Na2YAgI6 (R3)

The starting structure is a calculated one from the Alexandria database (agm004958107).

We optimised the atoms and lattice with plane-wave PBEsol in our DFT code, keeping the symmetry. For comparison we relaxed it with the hybrid HSE06 (our DFT code), the machine-learned potential MACE-MPA-0 and r2SCAN (our DFT code).

Computing times, on virtual CPUs of a shared AMD EPYC server
Method | k-points | One run
PBEsol (our DFT code) | 4×4×4 | 41 s on 1 CPU
r2SCAN (our DFT code) | 4×4×4 | 52 s on 1 CPU
r2SCANh (VASP) | 2×2×2 | not given
HSE06 (our DFT code) | 2×2×2 | 63 s on 1 CPU
MACE-MPA-0 | n/a | under 1 s on 1 CPU
One run is the wall time to compute the 10-atom cell from scratch, at fixed geometry with those k-points, plus any analysis of its bands, orbitals and charges, which differs between methods. Semilocal runs correct the energies, forces and stresses of HSE06 (our DFT code) for a coarse k-mesh, and a single run's time leaves them out.

Spin-orbit coupling is left out of the properties listed below, though the crystal holds I. The formation energy's elemental references include the I2 molecule. The HSE06 k-mesh is coarse, which can put its gap about 0.05 eV off.

The crystal is trigonal, R3 (No. 146, hexagonal axes), with a = 7.777 Å, c = 21.589 Å. Its sites are Na 3a (0, 0, 0.0007), 3a (0, 0, 0.4838); Y 3a (0, 0, 0.8051); Ag 3a (0, 0, 0.2199); I 9b (0.3574, 0.0040, 0.0655), 9b (0.6647, 0.0265, 0.2300). Na has 6 I at 3.10 to 3.27 Å; Y has 6 I at 2.94 to 3.09 Å; Ag has 3 I at 2.73 Å.

Property | PBEsol | HSE06 | MACE-MPA-0 | r2SCAN
Band gap (eV) | 2.94 | 4.15 | n/a | 3.44
Formation energy (eV/atom) | −1.269 | −1.365 | −1.266 | −1.438
Volume per atom (Å³) | 37.70 | 40.33 | 41.26 | 39.25
Bulk modulus (GPa) | 11 | 10 | 9 | 12
Harmonic-mean electron mass (m_e) | 1.171 | n/a | n/a | 1.364
Harmonic-mean hole mass (m_e) | 0.78 | n/a | n/a | n/a
Long-wavelength refractive index | 2.02 | n/a | n/a | 1.91
Shear modulus (GPa) | 4 | 4 | 3 | 5
Debye temperature from elasticity (K) | 97 | 100 | 90 | 107

In PBEsol the gap is indirect; the valence edge is mainly I p; the conduction edge is mainly Y d.

At 0 K, PBEsol finds a vibration that is very soft or unstable, though SOGGA in the program VASP finds no imaginary vibration at the zone centre.